Relaxed structures: CdS

Films of CdS with (110) faces were cut to different thicknesses. Each has the bulk's composition, and bare surfaces. The in-plane lattice was held at the bulk's, and all atoms relaxed.

The (110) surface of CdS (F-43m), 6.2 Å film, relaxed in PBE (GPAW):
6
Lattice="5.9158 0 0 0 4.1831 0 0 0 17.1466" pbc="T T F"
S 4.404 0 6.355
Cd 3.176 2.092 6.852
Cd 5.71 0 8.573
S 1.315 2.092 8.573
Cd 3.176 2.092 10.295
S 4.404 0 10.792

The (110) surface of CdS (F-43m), 10.4 Å film, relaxed in PBE (GPAW):
10
Lattice="5.9158 0 0 0 4.1831 0 0 0 21.2933" pbc="T T F"
S 4.441 0 6.32
Cd 3.251 2.092 6.901
Cd 5.799 0 8.47
S 1.373 2.092 8.566
S 4.373 0 10.647
Cd 2.873 2.092 10.647
S 1.373 2.092 12.727
Cd 5.799 0 12.823
Cd 3.251 2.092 14.392
S 4.441 0 14.973

The (110) surface of CdS (F-43m), 14.5 Å film, relaxed in PBE (GPAW):
14
Lattice="5.9158 0 0 0 4.1831 0 0 0 25.4399" pbc="T T F"
S 4.461 0 6.293
Cd 3.277 2.092 6.891
Cd 5.837 0 8.428
S 1.404 2.092 8.561
S 4.388 0 10.597
Cd 2.9 2.092 10.661
Cd 5.829 0 12.72
S 1.4 2.092 12.72
S 4.388 0 14.843
Cd 2.9 2.092 14.779
S 1.404 2.092 16.879
Cd 5.837 0 17.012
Cd 3.277 2.092 18.549
S 4.461 0 19.147

The (110) surface of CdS (F-43m), 18.7 Å film, relaxed in PBE (GPAW):
18
Lattice="5.9158 0 0 0 4.1831 0 0 0 29.5866" pbc="T T F"
S 4.474 0 6.271
Cd 3.292 2.092 6.874
Cd 5.854 0 8.402
S 1.419 2.092 8.545
S 4.402 0 10.57
Cd 2.914 2.092 10.649
Cd 5.852 0 12.681
S 1.42 2.092 12.712
S 4.39 0 14.793
Cd 2.91 2.092 14.793
Cd 5.852 0 16.906
S 1.42 2.092 16.875
Cd 2.914 2.092 18.938
S 4.402 0 19.016
S 1.419 2.092 21.042
Cd 5.854 0 21.184
Cd 3.292 2.092 22.712
S 4.474 0 23.315
